Relaxed structures: CoAg2Cu

One point defect at a time was put into CoAg2Cu: Cu vacancy (next to 5 Ag, 2 Co and 5 Cu); Co-on-Ag antisite (next to 7 Ag, 3 Co and 2 Cu). The perfect cell has 24 atoms. Its lattice was held, and the atoms relaxed.

CoAg2Cu (Cm), spin-polarized, relaxed in PBEsol (VASP):
{"group": "Cm", "cell": {"a": 9.056, "b": 2.698, "c": 9.288, "beta": 102.29}, "sites": [["Ag", "2a", 0.016, 0.5, 0.7615], ["Ag", "2a", 0.2459, 0, 0.3698], ["Ag", "2a", 0.254, 0.5, 0.6332], ["Ag", "2a", 0.4833, 0, 0.2363], ["Co", "2a", 0.2679, 0, 0.8956], ["Co", "2a", 0.4998, 0.5, 0.4993], ["Cu", "2a", 0.0002, 0, 0.9975], ["Cu", "2a", 0.2329, 0.5, 0.1069]]}

A neutral Cu vacancy (next to 5 Ag, 2 Co and 5 Cu) in CoAg2Cu (Cm), 24-atom cell, spin-polarized, relaxed in PBEsol (VASP):
23
Lattice="4.5272 4.0475 -0.0814 -4.5272 4.0475 0.0814 -1.8137 0 9.1089" pbc="T T T"
Cu 4.427 4.048 -0.057
Cu -0.052 2.731 0.008
Cu -0.052 5.364 0.008
Co -2.619 2.838 0.901
Co 1.871 4.048 0.909
Co -2.619 5.257 0.901
Ag -0.591 1.353 2.147
Ag -0.591 6.742 2.147
Ag -0.594 4.048 2.212
Ag 1.553 2.691 3.276
Ag 1.553 5.404 3.276
Ag -2.962 4.048 3.421
Co -0.89 2.527 4.582
Co -0.89 5.568 4.582
Co -5.411 4.048 4.667
Ag 1.192 4.048 5.678
Ag -3.326 2.698 5.826
Ag -3.326 5.397 5.826
Ag -1.2 4.048 6.922
Ag -1.18 1.333 7.024
Ag -1.18 6.762 7.024
Cu 0.785 2.715 8.095
Cu 0.785 5.38 8.095

A neutral Co-on-Ag antisite (next to 7 Ag, 3 Co and 2 Cu) in CoAg2Cu (Cm), 24-atom cell, spin-polarized, relaxed in PBEsol (VASP):
24
Lattice="4.5272 4.0475 -0.0814 -4.5272 4.0475 0.0814 -1.8137 0 9.1089" pbc="T T T"
Cu -0.045 2.685 0.012
Cu -0.045 5.41 0.012
Cu -4.501 4.048 0.131
Co 1.924 4.048 0.893
Co -2.597 2.594 0.985
Co -2.597 5.501 0.985
Ag -0.571 4.048 2.147
Ag -0.547 1.348 2.219
Ag -0.547 6.747 2.219
Ag 1.588 2.7 3.324
Ag 1.588 5.395 3.324
Ag -2.934 4.048 3.396
Co -0.795 2.83 4.627
Co 3.5 4.048 4.561
Co -0.795 5.265 4.627
Co 1.101 4.048 5.57
Ag -3.389 2.679 5.785
Ag -3.389 5.416 5.785
Ag -1.295 1.334 6.935
Ag -1.295 6.761 6.935
Ag -1.226 4.048 6.963
Cu 0.799 2.744 8.011
Cu 0.799 5.352 8.011
Cu -3.775 4.048 8.187
